Relaxed structures from a DFT study of Ce on Li's site in LiNbO3 (R3c)

They can include metastable forms and reference structures, such as a clean host or a free molecule. Learned potentials proposed many of the starting structures, and made any amorphous part.

A periodic cell (CeLi15Nb16O48, charge +1), relaxed in HSE06:
80
Lattice="-5.1376 -8.8986 0 -10.2753 0 0 -5.1376 -2.9662 -9.2559" pbc="T T T"
Li -7.729 -7.385 -9.241
Li -10.269 -3.009 -9.246
Nb -17.873 -10.343 -8.532
Nb -12.926 -10.316 -8.548
Nb -15.438 -6.04 -8.532
Nb -10.273 -5.969 -8.523
O -9.328 -10.633 -7.821
O -14.824 -4.406 -7.814
O -6.685 -2.765 -7.794
O -14.535 -10.56 -7.615
O -12.254 -8.858 -7.587
O -17.295 -8.848 -7.602
O -14.429 -7.29 -7.604
O -9.256 -7.262 -7.622
O -6.77 -6.171 -7.61
O -11.919 -6.148 -7.619
O -9.655 -4.404 -7.622
O -11.838 -2.785 -7.619
Li -10.279 -8.933 -7.038
Li -12.859 -4.445 -7.03
Li -7.702 -4.442 -7.043
Li -15.413 -8.909 -6.89
Nb -5.145 -2.967 -6.321
Nb -12.832 -7.409 -6.216
Nb -7.708 -7.42 -6.19
Nb -10.253 -2.969 -6.227
O -13.791 -3.211 -5.451
O -10.87 -10.329 -5.446
O -6.166 -4.252 -5.437
O -16.038 -10.358 -5.268
O -8.671 -8.765 -5.333
O -16.365 -7.615 -5.25
O -11.179 -7.613 -5.332
O -13.522 -5.892 -5.348
O -8.36 -5.889 -5.328
O -11.28 -4.281 -5.327
O -8.623 -3.141 -5.335
O -13.806 -8.689 -5.223
Li -12.755 -10.377 -4.708
Li -10.28 -5.919 -4.676
Li -5.167 -5.86 -4.708
Li -12.87 -1.568 -4.718
Nb -10.284 -8.862 -3.969
Nb -12.815 -4.464 -3.991
Nb -7.727 -4.469 -3.963
Nb -15.396 -8.923 -3.931
O -11.889 -9.163 -3.101
O -6.685 -5.717 -3.09
O -4.226 -4.637 -3.094
O -12.282 -2.913 -3.096
O -7.028 -2.925 -3.071
O -4.162 -1.339 -3.067
O -9.633 -7.39 -3.03
O -11.857 -5.762 -3.04
O -9.337 -4.653 -3.036
O -6.71 -9.099 -2.8
O -14.808 -7.437 -2.8
O -9.31 -1.287 -2.839
Li -10.353 -2.983 -2.353
Li -5.13 -2.996 -2.359
Li -12.803 -7.473 -2.349
Li -7.693 -7.346 -2.332
Nb -5.045 -5.806 -1.678
Nb -7.592 -1.623 -1.659
Nb -2.727 -1.506 -1.685
Nb -10.291 -5.931 -1.633
O -13.236 -8.838 -0.774
O -11.307 -1.941 -0.76
Ce -15.464 -8.859 -0.729
O -8.332 -8.875 -0.682
O -11.248 -7.239 -0.706
O -6.322 -6.962 -0.704
O -13.773 -6.107 -0.673
O -8.703 -6.112 -0.685
O -10.923 -4.45 -0.699
O -5.768 -4.319 -0.697
O -8.663 -2.791 -0.68
O -3.589 -2.823 -0.679
O -6.006 -1.689 -0.703
Li -7.645 -4.459 -0.009

A periodic cell (CeLi15Nb16O48, charge -1), relaxed in HSE06:
80
Lattice="-5.1376 -8.8986 0 -10.2753 0 0 -5.1376 -2.9662 -9.2559" pbc="T T T"
Li -10.262 -2.987 -9.244
Nb -17.828 -10.371 -8.578
Nb -12.929 -10.31 -8.567
Nb -15.371 -6.089 -8.633
Nb -10.261 -5.976 -8.534
O -9.343 -10.612 -7.792
O -6.701 -2.767 -7.794
O -14.878 -4.402 -7.737
O -14.534 -10.552 -7.598
O -14.403 -7.308 -7.599
O -9.274 -7.269 -7.615
O -6.756 -6.189 -7.617
O -11.919 -6.135 -7.614
O -9.643 -4.414 -7.589
O -11.828 -2.809 -7.607
O -17.324 -8.873 -7.533
O -12.255 -8.872 -7.547
Li -10.26 -8.959 -7.063
Li -7.655 -4.466 -7.068
Li -12.872 -4.461 -7.03
Li -15.415 -8.913 -6.886
Nb -5.087 -2.971 -6.375
Nb -7.633 -7.396 -6.261
Nb -12.819 -7.405 -6.235
Nb -10.23 -2.969 -6.237
O -10.871 -10.307 -5.44
O -6.166 -4.189 -5.37
O -13.764 -3.192 -5.433
O -16.033 -10.342 -5.263
O -8.651 -8.693 -5.252
O -11.183 -7.591 -5.324
O -13.52 -5.871 -5.347
O -8.36 -5.882 -5.334
O -11.263 -4.268 -5.29
O -8.623 -3.109 -5.315
O -13.803 -8.658 -5.19
O -16.325 -7.604 -5.241
Li -12.731 -10.362 -4.731
Li -10.243 -5.922 -4.693
Li -5.147 -5.839 -4.727
Li -12.839 -1.546 -4.729
Nb -10.245 -8.919 -4.062
Nb -12.805 -4.471 -4.001
Nb -7.68 -4.514 -4.023
Nb -15.388 -8.927 -3.937
O -11.906 -9.196 -3.096
O -6.665 -5.761 -3.08
O -4.224 -4.636 -3.083
O -12.282 -2.917 -3.069
O -4.166 -1.364 -3.051
O -9.689 -7.423 -2.976
O -11.884 -5.774 -3.029
O -9.345 -4.664 -3.036
O -7.078 -3 -2.963
O -6.716 -9.09 -2.791
O -14.795 -7.457 -2.767
O -9.326 -1.283 -2.842
Li -12.779 -7.495 -2.375
Li -7.696 -7.368 -2.358
Li -10.323 -3.002 -2.362
Li -5.138 -3.023 -2.345
Nb -10.224 -5.935 -1.726
Nb -5.036 -5.817 -1.69
Nb -7.53 -1.563 -1.73
Nb -2.719 -1.496 -1.694
O -13.239 -8.778 -0.756
O -8.355 -8.869 -0.672
O -6.286 -6.971 -0.658
O -13.786 -6.091 -0.652
O -8.661 -6.105 -0.694
O -10.914 -4.442 -0.709
O -5.77 -4.318 -0.688
O -3.594 -2.809 -0.66
O -11.334 -1.917 -0.75
O -6.007 -1.672 -0.673
Ce -15.424 -8.887 -0.625
O -11.232 -7.156 -0.624
O -8.721 -2.699 -0.632
Li -7.645 -4.415 -0.054
Li -12.819 -4.413 0

A periodic cell (CeLi15Nb16O48, charge -2, net moment 1 μB), relaxed in HSE06:
80
Lattice="-5.1376 -8.8986 0 -10.2753 0 0 -5.1376 -2.9662 -9.2559" pbc="T T T"
Li -10.245 -2.994 -9.244
Nb -17.813 -10.376 -8.586
Nb -12.93 -10.315 -8.602
Nb -15.383 -6.093 -8.635
Nb -10.243 -5.984 -8.558
O -9.323 -10.613 -7.76
O -6.696 -2.753 -7.772
O -14.885 -4.419 -7.703
O -14.535 -10.555 -7.604
O -14.412 -7.312 -7.607
O -9.272 -7.286 -7.615
O -6.766 -6.187 -7.617
O -11.921 -6.136 -7.624
O -9.653 -4.432 -7.564
O -11.824 -2.814 -7.603
O -17.321 -8.875 -7.524
O -12.272 -8.884 -7.528
Li -10.273 -8.966 -7.068
Li -7.653 -4.459 -7.069
Li -12.869 -4.467 -7.022
Li -15.405 -8.917 -6.887
Nb -5.084 -2.967 -6.366
Nb -12.796 -7.403 -6.27
Nb -7.639 -7.401 -6.272
Nb -10.21 -2.964 -6.263
O -10.876 -10.304 -5.428
O -6.164 -4.185 -5.352
O -13.765 -3.184 -5.425
O -16.03 -10.322 -5.265
O -16.326 -7.593 -5.251
O -11.17 -7.59 -5.322
O -13.522 -5.858 -5.349
O -8.366 -5.881 -5.335
O -11.262 -4.239 -5.261
O -8.607 -3.103 -5.313
O -8.645 -8.692 -5.235
O -13.816 -8.632 -5.176
Li -12.741 -10.34 -4.739
Li -10.246 -5.912 -4.694
Li -5.143 -5.841 -4.725
Li -12.827 -1.554 -4.718
Nb -10.24 -8.915 -4.069
Nb -15.382 -8.934 -3.969
Nb -12.8 -4.503 -4.03
Nb -7.689 -4.51 -4.035
O -11.908 -9.19 -3.089
O -6.674 -5.758 -3.088
O -4.232 -4.633 -3.068
O -4.181 -1.368 -3.054
O -9.681 -7.425 -2.968
O -11.876 -5.796 -3.028
O -9.355 -4.655 -3.038
O -12.308 -2.932 -3.05
O -7.082 -2.998 -2.949
O -6.723 -9.1 -2.816
O -14.812 -7.449 -2.772
O -9.322 -1.268 -2.846
Li -12.796 -7.5 -2.375
Li -7.686 -7.376 -2.363
Li -10.341 -2.993 -2.371
Li -5.135 -3.021 -2.338
Nb -10.223 -5.93 -1.744
Nb -5.042 -5.806 -1.71
Nb -7.526 -1.555 -1.733
Nb -2.7 -1.504 -1.726
O -8.349 -8.877 -0.666
O -13.193 -8.785 -0.741
O -6.284 -6.953 -0.668
O -13.798 -6.115 -0.653
O -8.658 -6.093 -0.705
O -10.917 -4.448 -0.705
O -5.786 -4.322 -0.701
O -3.61 -2.802 -0.651
O -11.356 -1.951 -0.747
O -5.999 -1.673 -0.682
O -11.217 -7.146 -0.611
O -8.727 -2.681 -0.628
Ce -15.407 -8.905 -0.549
Li -7.651 -4.405 -0.055
Li -2.555 -4.416 -0.018

A periodic cell (CeLi15Nb16O48, charge -3, net moment 2 μB), relaxed in HSE06:
80
Lattice="-5.1376 -8.8986 0 -10.2753 0 0 -5.1376 -2.9662 -9.2559" pbc="T T T"
Li -10.278 -3.005 -9.233
Nb -17.843 -10.375 -8.575
Nb -12.932 -10.347 -8.594
Nb -15.384 -6.081 -8.615
Nb -10.247 -5.967 -8.562
O -9.345 -10.603 -7.756
O -6.697 -2.783 -7.774
O -14.858 -4.419 -7.692
O -14.534 -10.554 -7.568
O -14.423 -7.328 -7.588
O -9.274 -7.277 -7.593
O -11.933 -6.155 -7.611
O -6.758 -6.18 -7.572
O -11.842 -2.807 -7.58
O -17.34 -8.884 -7.509
O -12.272 -8.9 -7.508
O -9.669 -4.422 -7.539
Li -10.29 -8.95 -7.064
Li -7.671 -4.461 -7.051
Li -12.88 -4.481 -7.024
Li -15.418 -8.914 -6.859
Nb -5.087 -2.96 -6.387
Nb -12.808 -7.416 -6.273
Nb -7.658 -7.402 -6.265
Nb -10.22 -2.957 -6.243
O -10.891 -10.305 -5.418
O -13.776 -3.18 -5.413
O -11.18 -7.577 -5.296
O -13.518 -5.858 -5.324
O -8.374 -5.874 -5.308
O -6.168 -4.189 -5.347
O -8.613 -3.106 -5.291
O -16.054 -10.323 -5.23
O -8.653 -8.693 -5.207
O -13.833 -8.639 -5.173
O -16.341 -7.585 -5.239
O -11.258 -4.229 -5.226
Li -12.768 -10.331 -4.739
Li -10.259 -5.911 -4.676
Li -5.152 -5.844 -4.739
Li -12.854 -1.546 -4.702
Nb -10.264 -8.929 -4.06
Nb -15.403 -8.904 -3.958
Nb -12.819 -4.497 -4.02
Nb -7.675 -4.511 -4.024
O -11.928 -9.185 -3.066
O -6.665 -5.765 -3.066
O -4.19 -1.366 -3.053
O -11.874 -5.78 -3.007
O -9.346 -4.666 -3.011
O -4.236 -4.613 -3.028
O -12.309 -2.921 -3.015
O -9.689 -7.428 -2.945
O -7.07 -3.011 -2.927
O -6.726 -9.084 -2.772
O -14.774 -7.435 -2.76
O -9.319 -1.296 -2.79
Li -12.785 -7.487 -2.36
Li -7.716 -7.369 -2.356
Li -10.364 -3.013 -2.361
Li -5.14 -2.999 -2.294
Nb -10.228 -5.939 -1.722
Nb -5.04 -5.806 -1.682
Nb -7.568 -1.564 -1.736
Nb -2.7 -1.489 -1.716
Ce -15.424 -8.938 -0.741
O -13.24 -8.787 -0.717
O -8.648 -6.111 -0.694
O -10.909 -4.463 -0.677
O -5.801 -4.341 -0.668
O -11.362 -1.968 -0.677
O -6.025 -1.676 -0.657
O -8.39 -8.874 -0.636
O -11.234 -7.164 -0.599
O -6.254 -6.997 -0.649
O -13.773 -6.077 -0.643
O -3.632 -2.804 -0.608
O -8.722 -2.719 -0.596
Li -7.665 -4.415 -0.026
Li -2.566 -4.396 -0.002

A periodic cell (CeLi15Nb16O48, net moment 1 μB), relaxed in HSE06:
80
Lattice="-5.1376 -8.8986 0 -10.2753 0 0 -5.1376 -2.9662 -9.2559" pbc="T T T"
Nb -17.829 -10.361 -8.559
Nb -12.93 -10.297 -8.566
Nb -15.422 -6.081 -8.595
Nb -10.262 -5.966 -8.53
O -9.309 -10.63 -7.783
O -6.703 -2.738 -7.773
O -14.88 -4.409 -7.735
O -14.533 -10.553 -7.615
O -17.304 -8.864 -7.573
O -12.254 -8.859 -7.568
O -14.414 -7.298 -7.609
O -9.276 -7.274 -7.627
O -6.783 -6.183 -7.607
O -11.921 -6.133 -7.632
O -9.641 -4.42 -7.608
O -11.823 -2.807 -7.612
Li -10.267 -8.959 -7.054
Li -7.667 -4.444 -7.067
Li -12.887 -4.453 -7.043
Li -15.406 -8.904 -6.894
Nb -5.115 -2.978 -6.328
Nb -12.821 -7.405 -6.236
Nb -7.673 -7.401 -6.243
Nb -10.242 -2.969 -6.239
O -10.879 -10.323 -5.438
O -6.168 -4.226 -5.396
O -13.778 -3.198 -5.428
O -16.038 -10.347 -5.279
O -8.675 -8.729 -5.292
O -16.352 -7.613 -5.261
O -11.186 -7.602 -5.326
O -13.523 -5.873 -5.348
O -8.377 -5.892 -5.326
O -11.269 -4.27 -5.299
O -8.621 -3.122 -5.332
O -13.821 -8.652 -5.213
Li -12.755 -10.357 -4.731
Li -10.271 -5.923 -4.681
Li -5.162 -5.867 -4.725
Li -12.852 -1.555 -4.73
Nb -10.254 -8.89 -4.02
Nb -12.808 -4.485 -4.004
Nb -7.72 -4.501 -4.01
Nb -15.402 -8.934 -3.948
O -11.894 -9.177 -3.1
O -6.683 -5.733 -3.094
O -4.232 -4.633 -3.073
O -12.289 -2.93 -3.086
O -4.173 -1.361 -3.061
O -9.654 -7.417 -3.004
O -11.872 -5.784 -3.039
O -9.359 -4.654 -3.032
O -7.073 -2.964 -2.997
O -9.32 -1.266 -2.86
O -6.727 -9.104 -2.814
O -14.833 -7.444 -2.785
Li -12.808 -7.493 -2.359
Li -7.677 -7.371 -2.355
Li -10.351 -2.975 -2.372
Li -5.142 -3.004 -2.357
Nb -10.25 -5.921 -1.699
Nb -5.059 -5.792 -1.696
Nb -7.549 -1.585 -1.701
Nb -2.724 -1.508 -1.698
O -13.192 -8.813 -0.758
O -11.363 -1.965 -0.759
O -8.34 -8.888 -0.671
O -11.244 -7.189 -0.661
O -6.307 -6.969 -0.707
O -13.814 -6.126 -0.664
O -8.68 -6.102 -0.695
O -10.924 -4.459 -0.691
O -5.795 -4.331 -0.707
O -3.62 -2.831 -0.692
O -8.713 -2.696 -0.652
O -5.998 -1.689 -0.698
Ce -15.417 -8.904 -0.548
Li -7.667 -4.411 -0.044
Li -2.582 -4.423 -0.011
Li -5.124 -0.027 -0.01

A periodic cell (CeLi15Nb16O48, charge +4, net moment 1 μB), relaxed in DD-RSH-CAM:
80
Lattice="-5.1376 -8.8986 0 -10.2753 0 0 -5.1376 -2.9662 -9.2559" pbc="T T T"
Li -12.755 -7.387 -9.241
Li -10.27 -3.031 -9.21
Nb -17.787 -10.322 -8.539
Nb -12.934 -10.273 -8.533
Nb -15.387 -6.115 -8.49
Nb -10.27 -5.934 -8.477
O -6.624 -2.74 -7.855
O -9.285 -10.693 -7.837
O -14.857 -4.407 -7.812
O -14.485 -10.6 -7.608
O -12.241 -8.86 -7.61
O -17.304 -8.833 -7.595
O -14.395 -7.325 -7.566
O -9.241 -7.228 -7.633
O -11.911 -6.184 -7.635
O -6.739 -6.176 -7.642
O -9.663 -4.406 -7.623
O -11.792 -2.76 -7.627
Li -10.255 -8.922 -7.069
Li -12.832 -4.433 -7.035
Li -7.69 -4.446 -7.039
Li -15.401 -8.935 -6.811
Nb -5.126 -2.968 -6.262
Nb -12.869 -7.405 -6.173
Nb -7.701 -7.431 -6.188
Nb -10.248 -2.96 -6.193
O -10.867 -10.326 -5.454
O -6.157 -4.238 -5.408
O -13.787 -3.211 -5.409
O -16.007 -10.351 -5.286
O -8.699 -8.723 -5.332
O -16.371 -7.647 -5.257
O -11.196 -7.607 -5.317
O -13.481 -5.9 -5.321
O -8.321 -5.882 -5.333
O -11.282 -4.262 -5.309
O -8.632 -3.17 -5.33
O -13.839 -8.697 -5.244
Li -17.997 -10.422 -4.802
Li -12.777 -10.396 -4.75
Li -10.256 -5.896 -4.703
Li -5.16 -5.875 -4.714
Nb -10.353 -8.803 -4.008
Nb -7.711 -4.505 -3.985
Nb -12.774 -4.436 -3.956
Nb -15.428 -8.905 -3.871
O -11.909 -9.17 -3.092
O -6.659 -5.703 -3.073
O -4.202 -4.667 -3.058
O -4.231 -1.357 -3.098
O -9.675 -7.403 -3.012
O -11.837 -5.716 -3.009
O -9.314 -4.707 -3.047
O -12.256 -2.915 -3.035
O -7.093 -2.924 -3.05
O -6.736 -9.143 -2.875
O -14.836 -7.475 -2.822
O -9.372 -1.258 -2.818
Li -10.244 -3.048 -2.497
Li -5.2 -3.008 -2.44
Li -12.828 -7.457 -2.326
Li -7.649 -7.371 -2.335
Nb -2.904 -1.479 -1.792
Nb -5.059 -5.734 -1.682
Nb -7.587 -1.623 -1.685
Nb -10.249 -5.916 -1.647
O -13.273 -8.829 -0.765
O -8.31 -8.911 -0.72
O -11.267 -7.183 -0.701
O -6.232 -7.097 -0.749
O -13.849 -6.18 -0.682
O -8.66 -6.162 -0.699
O -10.828 -4.391 -0.718
O -5.775 -4.359 -0.712
O -3.628 -2.797 -0.727
O -8.753 -2.684 -0.686
O -11.387 -1.865 -0.652
O -6.056 -1.723 -0.7
Ce -15.335 -8.812 -0.397
Li -2.609 -4.379 -0.001

A periodic cell (CeLi15Nb16O48, charge +3), relaxed in DD-RSH-CAM:
80
Lattice="-5.1376 -8.8986 0 -10.2753 0 0 -5.1376 -2.9662 -9.2559" pbc="T T T"
Li -12.804 -7.376 -9.239
Li -7.755 -7.398 -9.246
Li -10.261 -3.013 -9.247
Nb -17.824 -10.346 -8.537
Nb -12.941 -10.266 -8.533
Nb -15.459 -6.078 -8.533
Nb -10.272 -5.93 -8.473
O -9.302 -10.692 -7.827
O -14.871 -4.397 -7.821
O -6.643 -2.718 -7.822
O -14.493 -10.591 -7.611
O -17.326 -8.848 -7.607
O -12.244 -8.843 -7.617
O -14.413 -7.263 -7.608
O -9.259 -7.232 -7.622
O -11.909 -6.17 -7.627
O -6.772 -6.185 -7.622
O -9.655 -4.407 -7.621
O -11.805 -2.77 -7.621
Li -10.259 -8.927 -7.043
Li -12.869 -4.443 -7.045
Li -7.688 -4.425 -7.044
Li -15.404 -8.901 -6.852
Nb -5.134 -2.967 -6.26
Nb -12.848 -7.404 -6.183
Nb -7.708 -7.422 -6.184
Nb -10.265 -2.962 -6.184
O -10.855 -10.33 -5.425
O -6.169 -4.238 -5.417
O -13.793 -3.227 -5.416
O -16.022 -10.358 -5.281
O -13.847 -8.7 -5.284
O -8.699 -8.731 -5.333
O -16.372 -7.64 -5.272
O -11.214 -7.626 -5.304
O -13.49 -5.9 -5.329
O -8.335 -5.893 -5.312
O -11.277 -4.277 -5.314
O -8.64 -3.167 -5.326
Li -12.779 -10.375 -4.725
Li -10.272 -5.931 -4.689
Li -5.168 -5.877 -4.714
Li -12.865 -1.534 -4.712
Nb -10.29 -8.853 -3.96
Nb -12.789 -4.453 -3.96
Nb -7.732 -4.487 -3.961
Nb -15.408 -8.896 -3.886
O -11.873 -9.172 -3.077
O -6.672 -5.699 -3.07
O -4.206 -4.67 -3.055
O -12.276 -2.929 -3.073
O -7.065 -2.922 -3.055
O -4.132 -1.314 -3.053
O -9.657 -7.387 -3.016
O -11.841 -5.738 -3.015
O -9.321 -4.676 -3.017
O -6.691 -9.115 -2.871
O -14.816 -7.452 -2.858
O -9.316 -1.242 -2.862
Li -5.131 -2.967 -2.407
Li -12.821 -7.474 -2.344
Li -7.66 -7.381 -2.345
Li -10.33 -2.947 -2.339
Nb -5.073 -5.746 -1.667
Nb -7.578 -1.629 -1.67
Nb -2.757 -1.517 -1.665
Nb -10.269 -5.929 -1.643
O -13.297 -8.849 -0.759
O -6.231 -7.104 -0.756
O -8.292 -8.901 -0.694
O -11.268 -7.207 -0.703
O -13.844 -6.168 -0.682
O -8.673 -6.151 -0.695
O -10.88 -4.43 -0.704
O -5.78 -4.363 -0.701
O -3.614 -2.826 -0.707
O -8.699 -2.721 -0.69
O -11.292 -1.845 -0.749
O -6.026 -1.719 -0.697
Ce -15.399 -8.902 -0.423

A periodic cell (CeLi15Nb16O48, charge +2, net moment 1 μB), relaxed in DD-RSH-CAM:
80
Lattice="-5.1376 -8.8986 0 -10.2753 0 0 -5.1376 -2.9662 -9.2559" pbc="T T T"
Li -12.817 -7.376 -9.25
Li -7.746 -7.413 -9.253
Li -10.251 -3 -9.252
Nb -17.851 -10.36 -8.53
Nb -12.92 -10.276 -8.527
Nb -15.458 -6.063 -8.526
Nb -10.273 -5.931 -8.476
O -9.273 -10.669 -7.763
O -14.877 -4.433 -7.767
O -6.677 -2.701 -7.756
O -14.498 -10.585 -7.62
O -17.321 -8.849 -7.617
O -12.241 -8.835 -7.61
O -14.413 -7.273 -7.613
O -9.266 -7.237 -7.621
O -11.911 -6.16 -7.626
O -6.778 -6.19 -7.615
O -9.647 -4.408 -7.622
O -11.802 -2.776 -7.614
Li -10.255 -8.937 -7.03
Li -12.879 -4.441 -7.034
Li -7.681 -4.422 -7.03
Li -15.408 -8.904 -6.887
Nb -5.136 -2.964 -6.276
Nb -12.845 -7.41 -6.19
Nb -7.704 -7.418 -6.191
Nb -10.27 -2.963 -6.194
O -10.848 -10.329 -5.418
O -6.175 -4.231 -5.414
O -13.797 -3.235 -5.412
O -16.025 -10.357 -5.285
O -13.843 -8.704 -5.285
O -8.691 -8.735 -5.335
O -16.369 -7.638 -5.276
O -11.213 -7.623 -5.309
O -13.495 -5.905 -5.333
O -8.334 -5.895 -5.318
O -11.276 -4.276 -5.319
O -8.643 -3.16 -5.329
Li -12.764 -10.375 -4.716
Li -10.271 -5.929 -4.675
Li -5.177 -5.864 -4.71
Li -12.872 -1.55 -4.712
Nb -10.271 -8.864 -3.961
Nb -12.809 -4.464 -3.961
Nb -7.73 -4.462 -3.958
Nb -15.407 -8.897 -3.898
O -11.864 -9.176 -3.096
O -6.671 -5.691 -3.089
O -4.213 -4.667 -3.057
O -12.283 -2.932 -3.092
O -7.062 -2.917 -3.054
O -4.132 -1.321 -3.053
O -9.645 -7.39 -3.023
O -11.847 -5.745 -3.024
O -9.324 -4.666 -3.027
O -6.689 -9.127 -2.878
O -14.826 -7.449 -2.865
O -9.305 -1.238 -2.872
Li -5.136 -2.968 -2.403
Li -12.81 -7.475 -2.343
Li -7.661 -7.37 -2.344
Li -10.334 -2.959 -2.34
Nb -10.269 -5.931 -1.63
Nb -5.106 -5.749 -1.648
Nb -7.566 -1.59 -1.647
Nb -2.74 -1.546 -1.65
O -13.171 -8.836 -0.776
O -6.299 -6.994 -0.77
O -11.346 -1.96 -0.764
O -8.269 -8.914 -0.688
O -11.246 -7.198 -0.691
O -13.861 -6.174 -0.678
O -8.688 -6.137 -0.683
O -10.884 -4.452 -0.693
O -5.788 -4.333 -0.707
O -3.63 -2.847 -0.708
O -8.696 -2.701 -0.682
O -6 -1.722 -0.699
Ce -15.414 -8.899 -0.516

A periodic cell (CeLi15Nb16O48, charge +1), relaxed in DD-RSH-CAM:
80
Lattice="-5.1376 -8.8986 0 -10.2753 0 0 -5.1376 -2.9662 -9.2559" pbc="T T T"
Li -7.73 -7.377 -9.248
Li -10.276 -3.016 -9.247
Nb -12.933 -10.32 -8.551
Nb -17.878 -10.343 -8.54
Nb -15.437 -6.035 -8.535
Nb -10.273 -5.977 -8.534
O -9.328 -10.652 -7.837
O -14.841 -4.403 -7.822
O -6.67 -2.754 -7.81
O -14.522 -10.573 -7.611
O -17.32 -8.859 -7.597
O -12.285 -8.868 -7.581
O -14.425 -7.263 -7.603
O -9.244 -7.242 -7.618
O -11.9 -6.164 -7.613
O -6.754 -6.188 -7.611
O -9.683 -4.409 -7.619
O -11.836 -2.762 -7.623
Li -7.709 -4.446 -7.054
Li -10.285 -8.929 -7.048
Li -12.85 -4.445 -7.034
Li -15.412 -8.909 -6.895
Nb -5.145 -2.968 -6.32
Nb -12.829 -7.41 -6.222
Nb -7.71 -7.422 -6.19
Nb -10.25 -2.969 -6.232
O -13.803 -3.221 -5.455
O -10.851 -10.334 -5.449
O -6.171 -4.235 -5.44
O -16.012 -10.361 -5.268
O -8.677 -8.744 -5.326
O -11.184 -7.632 -5.331
O -13.496 -5.892 -5.343
O -8.34 -5.893 -5.323
O -11.29 -4.257 -5.318
O -8.634 -3.162 -5.33
O -13.807 -8.656 -5.207
O -16.38 -7.631 -5.243
Li -12.753 -10.375 -4.721
Li -10.283 -5.916 -4.688
Li -5.163 -5.857 -4.717
Li -12.864 -1.571 -4.726
Nb -10.289 -8.858 -3.97
Nb -12.815 -4.466 -3.994
Nb -7.727 -4.474 -3.964
Nb -15.389 -8.924 -3.939
O -11.876 -9.179 -3.098
O -6.677 -5.699 -3.086
O -4.212 -4.659 -3.093
O -12.306 -2.913 -3.087
O -7.049 -2.927 -3.065
O -4.153 -1.316 -3.061
O -9.658 -7.392 -3.026
O -11.844 -5.739 -3.034
O -9.32 -4.673 -3.03
O -6.692 -9.108 -2.76
O -14.828 -7.446 -2.772
O -9.307 -1.275 -2.831
Li -12.807 -7.475 -2.354
Li -10.358 -2.976 -2.36
Li -5.127 -3.005 -2.364
Li -7.693 -7.344 -2.331
Nb -5.032 -5.817 -1.687
Nb -7.599 -1.63 -1.663
Nb -2.731 -1.501 -1.695
Nb -10.296 -5.929 -1.63
O -13.281 -8.846 -0.778
O -11.29 -1.9 -0.757
Ce -15.46 -8.855 -0.729
O -8.323 -8.882 -0.677
O -11.271 -7.222 -0.711
O -6.308 -6.988 -0.687
O -13.78 -6.113 -0.669
O -8.713 -6.14 -0.691
O -10.898 -4.439 -0.704
O -5.744 -4.324 -0.687
O -8.663 -2.78 -0.683
O -3.586 -2.797 -0.674
O -6.03 -1.696 -0.705
Li -7.633 -4.466 -0.015

A periodic cell (CeLi15Nb16O48, charge -1), relaxed in DD-RSH-CAM:
80
Lattice="-5.1376 -8.8986 0 -10.2753 0 0 -5.1376 -2.9662 -9.2559" pbc="T T T"
Li -10.268 -3.002 -9.238
Nb -17.824 -10.367 -8.581
Nb -12.946 -10.314 -8.58
Nb -15.369 -6.095 -8.645
Nb -10.257 -5.982 -8.55
O -9.354 -10.64 -7.819
O -14.898 -4.38 -7.759
O -6.679 -2.757 -7.827
O -14.523 -10.564 -7.593
O -14.401 -7.278 -7.598
O -9.26 -7.25 -7.612
O -11.896 -6.156 -7.61
O -6.741 -6.217 -7.617
O -9.673 -4.417 -7.58
O -11.822 -2.789 -7.609
O -17.353 -8.892 -7.523
O -12.295 -8.883 -7.547
Li -10.269 -8.962 -7.086
Li -7.656 -4.479 -7.088
Li -12.853 -4.464 -7.032
Li -15.415 -8.915 -6.889
Nb -5.084 -2.974 -6.37
Nb -7.638 -7.402 -6.269
Nb -12.819 -7.404 -6.249
Nb -10.218 -2.969 -6.246
O -10.851 -10.308 -5.448
O -6.161 -4.173 -5.369
O -13.777 -3.193 -5.435
O -15.999 -10.337 -5.261
O -11.187 -7.614 -5.322
O -13.491 -5.857 -5.345
O -8.33 -5.875 -5.337
O -11.273 -4.235 -5.271
O -8.626 -3.131 -5.31
O -8.666 -8.66 -5.226
O -13.811 -8.615 -5.168
O -16.34 -7.623 -5.239
Li -12.726 -10.353 -4.752
Li -10.235 -5.92 -4.711
Li -5.136 -5.841 -4.742
Li -12.824 -1.546 -4.738
Nb -10.246 -8.912 -4.076
Nb -12.799 -4.474 -4.01
Nb -7.679 -4.515 -4.03
Nb -15.382 -8.925 -3.949
O -11.903 -9.219 -3.082
O -6.659 -5.743 -3.079
O -4.214 -4.66 -3.076
O -9.728 -7.424 -2.964
O -11.872 -5.755 -3.022
O -9.337 -4.701 -3.032
O -12.306 -2.92 -3.046
O -4.155 -1.342 -3.044
O -7.105 -3.001 -2.941
O -6.697 -9.103 -2.758
O -9.331 -1.255 -2.818
O -14.814 -7.467 -2.732
Li -12.787 -7.504 -2.365
Li -7.692 -7.373 -2.364
Li -10.32 -2.997 -2.354
Li -5.131 -3.033 -2.345
Nb -10.225 -5.934 -1.75
Nb -5.024 -5.816 -1.71
Nb -7.526 -1.574 -1.749
Nb -2.727 -1.489 -1.714
O -8.352 -8.878 -0.671
O -13.31 -8.802 -0.736
O -8.663 -6.146 -0.708
O -10.885 -4.417 -0.714
O -5.748 -4.324 -0.686
O -3.589 -2.782 -0.653
O -11.309 -1.842 -0.723
O -6.028 -1.681 -0.675
Ce -15.421 -8.879 -0.563
O -11.282 -7.139 -0.626
O -6.25 -7.015 -0.645
O -13.809 -6.102 -0.647
O -8.732 -2.686 -0.633
Li -7.629 -4.421 -0.068
Li -12.814 -4.404 -0.011
